Tetragonal K2SrMgBi2 from first principles

K2SrMgBi2 was built from Cs2SrMgBi2 (P-4m2) by replacing Cs by K.

Method
Our DFT code relaxed the cell in HSE06, with our DFT code's soft PAW datasets, plane waves to 420 eV, Gaussian smearing of 0.02 eV. A copy was also relaxed with r2SCAN (our DFT code), the machine-learned potential MACE-MPA-0 and MS-B86bl (VASP).

Computing times, on virtual CPUs of a shared AMD EPYC server
Method | k-points | One run
HSE06 (our DFT code) | 5×5×3 | 69 s on 2 CPUs
r2SCAN (our DFT code) | 5×5×3 | 30 s on 1 CPU
MS-B86bl (VASP) | 5×5×3 | not given
mBJ (VASP) | 5×5×3 | not given
PBE0 (our DFT code) | 3×3×2 | 42 s on 1 CPU
MACE-MPA-0 | n/a | under 1 s on 1 CPU
One run is the wall time to compute the 6-atom cell from scratch, at fixed geometry with those k-points, plus any analysis of its bands, orbitals and charges, which differs between methods. Semilocal runs correct the energies, forces and stresses of PBE0 (our DFT code) for a coarse k-mesh, and a single run's time leaves them out.

Spin-orbit coupling is left out of the properties listed below, though the crystal holds Bi. MS-B86bl is a meta-GGA “made simple”, meant for molecules on metals. MS-B86bl typically makes a semiconductor's gap 0.8 eV too narrow.

Properties
Property | HSE06 | r2SCAN | MACE-MPA-0 | MS-B86bl
Band gap (eV) | 0.97 | 0.88 | n/a | 0.60
Formation energy (eV/atom) | −0.652 | −0.707 | −0.549 | −0.553
Volume per atom (Å³) | 39.54 | 39.48 | 39.20 | 41.39
Bulk modulus (GPa) | n/a | n/a | 19 | n/a
Harmonic-mean electron mass (m_e) | n/a | 0.121 | n/a | 0.102
Shear modulus (GPa) | n/a | n/a | 9 | n/a
Debye temperature from elasticity (K) | n/a | n/a | 142 | n/a
Highest TO phonon at Γ (cm⁻¹) | 182 | 180 | 168 | n/a

PBE0 typically makes a semiconductor's gap 0.5 eV too wide. The hybrid PBE0 in our DFT code disagrees on the band gap, giving 1.59 eV. mBJ in the program VASP disagrees on the band gap, giving 1.22 eV.

Stability
At 0 K, HSE06 finds no imaginary vibration at the zone centre.

Structure
The crystal is tetragonal (P-4m2). Its primitive cell in extended XYZ format, in Å:
6
Lattice="5.2506 0 0 0 5.2506 0 0 0 8.6048" pbc="T T T"
Mg 2.625 2.625 0
Sr 0 0 0
K 0 2.625 3.089
K 2.625 0 5.516
Bi 0 2.625 6.748
Bi 2.625 0 1.857